Relaxed structures: C30H15IN9

Hydrostatic pressure was applied to C30H15IN9. The atoms and the lattice relaxed at each pressure.

C30H15IN9 (P1), spin-polarized, relaxed in rVV10 (our DFT code):
55
Lattice="7.0273 0.0445 0.014 2.6419 7.0422 0.0419 1.5733 2.3835 13.2086" pbc="T T T"
H 5.532 1.637 0.279
N 2.885 6.218 0.251
N 6.146 4.094 0.994
C 3.413 6.697 1.178
C 6.576 4.538 1.987
N 2.181 2.664 2.093
C 1.829 1.552 2.184
C 4.036 7.252 2.321
H 3.266 4.68 2.69
N 7.852 7.547 3.044
C 7.518 6.429 3.126
C 7.085 5.082 3.193
H 6.23 2.536 3.501
C 4.168 6.5 3.515
C 3.694 5.149 3.575
C 6.654 2.973 4.403
C 7.141 4.323 4.384
H 2.489 1.046 4.628
C 3.771 4.43 4.738
C 4.744 7.069 4.698
H 3.405 3.403 4.759
H 6.312 1.205 5.536
C 6.701 2.223 5.547
C 7.665 4.867 5.603
H 8.038 5.891 5.62
C 4.327 5.007 5.928
C 4.823 6.35 5.86
H 5.264 6.814 6.742
C 7.223 2.769 6.765
C 7.7 4.12 6.75
C 4.399 4.276 7.134
C 3.913 2.948 7.221
N 3.52 1.848 7.273
H 8.099 4.568 7.659
C 7.278 2.001 7.954
C 9.546 7.68 8.046
N 9.256 6.55 8.12
C 4.96 4.837 8.31
C 7.719 2.573 9.172
N 5.444 5.3 9.268
N 8.066 3.066 10.173
I 6.818 7.681 10.741
H 2.915 5.868 10.782
H 2.904 3.472 10.975
C 3.856 3.53 11.503
C 4.71 2.446 11.652
C 3.232 5.865 11.829
N 4.176 4.737 12.035
H 3.743 6.799 12.078
C 5.897 2.603 12.379
H 9.39 5.776 12.499
H 9.239 8.824 12.557
C 5.324 4.919 12.733
C 6.193 3.854 12.92
H 5.518 5.914 13.121

C30H15IN9 (P1), spin-polarized, relaxed in vdW-DF2 (VASP):
55
Lattice="7.2271 0.0197 -0.0487 2.6913 7.14 0.0153 1.4915 2.4077 13.3337" pbc="T T T"
H 5.653 1.654 0.21
N 2.943 6.357 0.232
N 6.316 4.132 0.974
C 3.475 6.814 1.167
C 6.739 4.571 1.971
N 2.223 2.659 2.126
C 1.863 1.551 2.215
C 4.104 7.35 2.32
H 3.321 4.777 2.678
N 8.015 7.578 3.033
C 7.677 6.463 3.116
C 7.24 5.114 3.184
H 6.39 2.559 3.505
C 4.225 6.587 3.512
C 3.744 5.234 3.563
C 6.805 2.998 4.403
C 7.289 4.354 4.378
H 2.502 1.012 4.677
H 3.441 3.485 4.727
C 3.81 4.504 4.721
C 4.801 7.141 4.706
H 6.462 1.238 5.539
C 6.846 2.252 5.551
C 7.805 4.902 5.604
H 8.174 5.921 5.623
C 4.363 5.067 5.923
C 4.867 6.413 5.865
H 5.303 6.864 6.746
C 7.361 2.801 6.776
C 7.835 4.159 6.755
C 4.424 4.323 7.127
N 3.539 1.894 7.24
C 3.935 2.993 7.199
H 8.226 4.607 7.659
C 7.412 2.035 7.969
C 9.735 7.806 8.031
N 9.45 6.675 8.094
C 4.972 4.867 8.32
C 7.848 2.607 9.192
N 5.439 5.306 9.296
N 8.192 3.099 10.194
I 6.913 7.787 10.774
H 2.886 5.898 10.92
H 2.926 3.495 11.081
C 3.874 3.555 11.598
C 4.743 2.478 11.726
C 3.216 5.893 11.959
N 4.187 4.764 12.14
H 3.719 6.825 12.205
C 5.939 2.643 12.441
H 9.594 5.759 12.577
H 9.336 8.971 12.574
C 5.345 4.951 12.826
C 6.23 3.893 12.992
H 5.532 5.937 13.221

C30H15IN9 (P1), spin-polarized, relaxed in r2SCAN+D3(BJ) (our DFT code):
55
Lattice="7.0236 0.0686 0.0173 2.6644 7.0972 0.0141 1.5871 2.3497 13.2044" pbc="T T T"
H 5.536 1.651 0.287
N 2.926 6.294 0.262
N 6.151 4.173 1.015
C 3.456 6.749 1.188
C 6.578 4.609 2.002
N 2.192 2.627 2.144
C 1.848 1.522 2.23
C 4.079 7.285 2.331
H 3.294 4.735 2.663
N 7.874 7.579 3.088
C 7.083 5.139 3.206
C 7.527 6.474 3.151
H 6.234 2.606 3.486
C 4.198 6.525 3.512
C 3.719 5.184 3.551
C 6.651 3.032 4.388
C 7.137 4.373 4.381
H 2.488 0.99 4.669
H 3.42 3.435 4.701
C 3.788 4.453 4.695
C 4.766 7.076 4.696
H 6.309 1.267 5.501
C 6.694 2.279 5.519
C 7.658 4.907 5.596
H 8.031 5.923 5.621
C 4.833 6.347 5.842
C 4.338 5.011 5.887
C 7.212 2.814 6.733
C 7.691 4.155 6.731
H 5.266 6.792 6.728
C 3.918 2.945 7.136
C 4.4 4.267 7.075
N 3.525 1.854 7.16
H 8.088 4.589 7.638
C 7.267 2.039 7.908
N 9.252 6.663 7.99
C 9.548 7.783 7.951
C 4.93 4.811 8.264
C 7.732 2.584 9.119
N 5.378 5.261 9.234
N 8.105 3.053 10.111
I 6.884 7.758 10.735
H 2.936 5.819 10.812
H 2.952 3.475 10.984
C 3.894 3.528 11.515
C 4.739 2.446 11.665
C 3.293 5.847 11.838
N 4.219 4.722 12.043
H 3.825 6.774 12.028
C 5.919 2.597 12.39
H 9.48 5.821 12.547
H 9.274 8.874 12.538
C 5.357 4.9 12.736
C 6.217 3.84 12.927
H 5.551 5.89 13.119

C30H15IN9 (P1), spin-polarized, relaxed in HSE06+D3(BJ) (our DFT code):
55
Lattice="7.0902 0.0444 -0.0127 2.6653 7.0614 0.0121 1.5373 2.3525 13.2586" pbc="T T T"
H 5.558 1.65 0.239
N 2.914 6.243 0.274
N 6.197 4.098 1.016
C 3.445 6.689 1.197
C 6.6 4.538 2.003
N 2.202 2.595 2.147
C 1.851 1.498 2.232
C 4.076 7.226 2.337
H 3.294 4.677 2.695
C 7.544 6.414 3.144
N 7.904 7.508 3.072
C 7.089 5.081 3.21
H 6.241 2.55 3.514
C 4.207 6.477 3.512
C 3.729 5.137 3.572
C 6.66 2.989 4.409
C 7.142 4.332 4.385
H 2.499 0.988 4.651
H 3.437 3.406 4.74
C 3.808 4.422 4.719
C 4.782 7.038 4.688
H 6.334 1.237 5.534
C 6.713 2.25 5.542
C 7.668 4.874 5.594
H 8.043 5.889 5.606
C 4.86 6.325 5.837
C 4.367 4.989 5.902
C 7.711 4.137 6.729
H 5.298 6.783 6.714
C 7.236 2.794 6.75
C 4.432 4.261 7.089
N 3.535 1.863 7.209
C 3.938 2.943 7.167
H 8.117 4.581 7.628
C 7.304 2.032 7.92
N 9.294 6.624 8.033
C 9.587 7.738 7.977
C 4.961 4.817 8.274
C 7.779 2.585 9.126
N 5.404 5.27 9.238
N 8.158 3.052 10.11
H 2.911 5.819 10.849
I 6.869 7.72 10.754
H 2.923 3.459 11.014
C 3.868 3.517 11.539
C 4.717 2.44 11.676
C 3.254 5.822 11.88
N 4.185 4.707 12.07
H 3.772 6.751 12.101
C 5.897 2.598 12.393
H 9.498 5.75 12.544
H 9.259 8.844 12.534
C 5.32 4.887 12.756
C 6.189 3.836 12.936
H 5.511 5.875 13.145
